Crystal record: In7GaSe8 (R3m)

The starting structure is that of InSe (R3m), with 1/8 of the In replaced by Ga in one ordered arrangement.

Method
We optimised the atoms and lattice with plane-wave HSE06+D3 in VASP, keeping the symmetry. For comparison we relaxed it with r2SCAN+D3(BJ) (our DFT code).

Computing times, on virtual CPUs of a shared AMD EPYC server
Method | k-points | One run
HSE06+D3 (VASP) | 2×2×2 | not given
r2SCAN+D3(BJ) (our DFT code) | 4×4×4 | 76 s on 2 CPUs
rMS-RPBEl (VASP) | 4×4×4 | not given
r2SCAN+rVV10 (our DFT code) | 4×4×4 | 43 s on 2 CPUs
HISS (our DFT code) | 2×2×2 | 78 s on 2 CPUs
One run is the wall time to compute the 16-atom cell from scratch, at fixed geometry with those k-points, plus any analysis of its bands, orbitals and charges, which differs between methods. Semilocal runs correct the energies, forces and stresses of HSE06+D3 (VASP) and HISS (our DFT code) for a coarse k-mesh, and a single run's time leaves them out.

HSE06+D3 (VASP): In tests on layered crystals, this functional mostly had a layer's own lattice within 1%, but put the layers 2 to 3% too far apart. The HSE06+D3 k-mesh is coarse, which can put its gap about 0.05 eV off.

Properties
Property | Method and value
Band gap (eV) | HSE06+D3 gives 1.27, r2SCAN+D3(BJ) gives 0.85
Formation energy (eV/atom) | r2SCAN+D3(BJ) gives −0.661
Volume per atom (Å³) | HSE06+D3 gives 29.46, r2SCAN+D3(BJ) gives 28.92

In HSE06+D3 the gap is direct; the valence edge is mainly Se p; the conduction edge is mainly In s and Se s. Local-orbital vdW-DF in the program SIESTA disagrees on the band gap, giving 0.16 eV. Rev-vdW-DF2 in the program VASP disagrees on the band gap, giving 0.36 eV.

Stability
At 0 K, rVV10 in our DFT code finds no imaginary vibration at the zone centre.

Structure
The crystal is trigonal (R3m). Its primitive cell in POSCAR format:
In7GaSe8
1.0
3.994 2.306 8.5292
-3.994 2.306 8.5292
0 -4.6119 8.5292
Ga Se In
1 8 7
Direct
0.4992 0.4992 0.4992
0.8625 0.3848 0.3848
0.6695 0.1785 0.1785
0.3848 0.3848 0.8625
0.1785 0.1785 0.6695
0.3848 0.8625 0.3848
0.1785 0.6695 0.1785
0.8827 0.8827 0.8827
0.672 0.672 0.672
0.3916 0.8879 0.8879
0.5023 0.9956 0.9956
0.8879 0.8879 0.3916
0.9956 0.9956 0.5023
0.8879 0.3916 0.8879
0.9956 0.5023 0.9956
0.3956 0.3956 0.3956